Relaxed structures: SnZrO3

Biaxial strain was applied to SnZrO3 in the (0001) plane. Positive strain is tensile. Indices refer to the conventional cell of the ordered crystal (R3m). The atoms and the rest of the lattice relaxed, so that the only stress is the imposed one.

SnZrO3 (R3m), -1% biaxial strain in the (0001) plane, relaxed in PBEsol (VASP):
{"group": "R3m", "cell": {"a": 5.826, "c": 7.318}, "sites": [["O", "9b", 0.0254, 0.5127, 0.9565], ["Sn", "3a", 0, 0, 0.0715], ["Zr", "3a", 0, 0, 0.5022]]}

SnZrO3 (R3m), -0.5% biaxial strain in the (0001) plane, relaxed in PBEsol (VASP):
{"group": "R3m", "cell": {"a": 5.855, "c": 7.276}, "sites": [["O", "9b", 0.0258, 0.5129, 0.9563], ["Sn", "3a", 0, 0, 0.0711], ["Zr", "3a", 0, 0, 0.5031]]}

SnZrO3 (R3m), +0.5% biaxial strain in the (0001) plane, relaxed in PBEsol (VASP):
{"group": "R3m", "cell": {"a": 5.914, "c": 7.195}, "sites": [["O", "9b", 0.1799, 0.3598, 0.3774], ["Sn", "3a", 0, 0, 0.9296], ["Zr", "3a", 0, 0, 0.495]]}

SnZrO3 (R3m), +1% biaxial strain in the (0001) plane, relaxed in PBEsol (VASP):
{"group": "R3m", "cell": {"a": 5.943, "c": 7.155}, "sites": [["O", "9b", 0.1801, 0.3601, 0.3776], ["Sn", "3a", 0, 0, 0.93], ["Zr", "3a", 0, 0, 0.494]]}

SnZrO3 (R3m), +1% biaxial strain in the (0001) plane, other dimensions held, relaxed in PBEsol (VASP):
{"group": "R3m", "cell": {"a": 5.943, "c": 7.236}, "sites": [["O", "9b", 0.1795, 0.359, 0.3779], ["Sn", "3a", 0, 0, 0.9276], ["Zr", "3a", 0, 0, 0.4955]]}
